Relaxed structures: TiC

In TiC, one Ti atom in 16 was replaced by Hf, Ta or W. All runs used one cell of 32 atoms, in which the atoms and the lattice relaxed.

Hf substituting for Ti in TiC (Fm-3m), 1 in 16, relaxed in r2SCAN (VASP):
{"group": "Im-3m", "cell": {"a": 8.71}, "sites": [["C", "8c", 0.25, 0.25, 0.25], ["C", "12d", 0, 0.25, 0.5], ["C", "12e", 0, 0, 0.2552], ["Hf", "2a", 0, 0, 0], ["Ti", "6b", 0, 0, 0.5], ["Ti", "24h", 0, 0.2512, 0.2512]]}

Ta substituting for Ti in TiC (Fm-3m), 1 in 16, relaxed in r2SCAN (VASP):
{"group": "Im-3m", "cell": {"a": 8.686}, "sites": [["C", "8c", 0.25, 0.25, 0.25], ["C", "12d", 0, 0.25, 0.5], ["C", "12e", 0, 0, 0.2513], ["Ta", "2a", 0, 0, 0], ["Ti", "6b", 0, 0, 0.5], ["Ti", "24h", 0, 0.2509, 0.2509]]}

Ta substituting for Ti in TiC (Fm-3m), 1 in 16, relaxed in PBE (Quantum ESPRESSO):
{"group": "Im-3m", "cell": {"a": 8.686}, "sites": [["C", "8c", 0.25, 0.25, 0.25], ["C", "12d", 0, 0.25, 0.5], ["C", "12e", 0, 0, 0.2516], ["Ta", "2a", 0, 0, 0], ["Ti", "6b", 0, 0, 0.5], ["Ti", "24h", 0, 0.2509, 0.2509]]}

W substituting for Ti in TiC (Fm-3m), 1 in 16, relaxed in r2SCAN (VASP):
{"group": "Im-3m", "cell": {"a": 8.664}, "sites": [["C", "8c", 0.25, 0.25, 0.25], ["C", "12d", 0, 0.25, 0.5], ["C", "12e", 0, 0, 0.2485], ["Ti", "6b", 0, 0, 0.5], ["Ti", "24h", 0, 0.2507, 0.2507], ["W", "2a", 0, 0, 0]]}

W substituting for Ti in TiC (Fm-3m), 1 in 16, relaxed in PBE (Quantum ESPRESSO):
{"group": "Im-3m", "cell": {"a": 8.666}, "sites": [["C", "8c", 0.25, 0.25, 0.25], ["C", "12d", 0, 0.25, 0.5], ["C", "12e", 0, 0, 0.249], ["Ti", "6b", 0, 0, 0.5], ["Ti", "24h", 0, 0.2507, 0.2507], ["W", "2a", 0, 0, 0]]}
